Relaxed structures: La3Sn

In La3Sn, every La atom was replaced by Ti or Ce. Each began in the structure of La3Sn, and the atoms and the lattice relaxed within its symmetry.

Ti3Sn (Pm-3m), relaxed in PBE (VASP):
{"group": "Pm-3m", "cell": {"a": 4.166}, "sites": [["Sn", "1a", 0, 0, 0], ["Ti", "3c", 0, 0.5, 0.5]]}

Ce3Sn (Pm-3m), spin-polarized, unstable to distortion according to a learned potential, relaxed in PBE (VASP):
{"group": "Pm-3m", "cell": {"a": 4.8}, "sites": [["Ce", "3c", 0, 0.5, 0.5], ["Sn", "1a", 0, 0, 0]]}

Ce3Sn (Pm-3m), held on the lattice of La3Sn, spin-polarized, relaxed in PBE (VASP):
{"group": "Pm-3m", "cell": {"a": 5.05}, "sites": [["Ce", "3c", 0, 0.5, 0.5], ["Sn", "1a", 0, 0, 0]]}
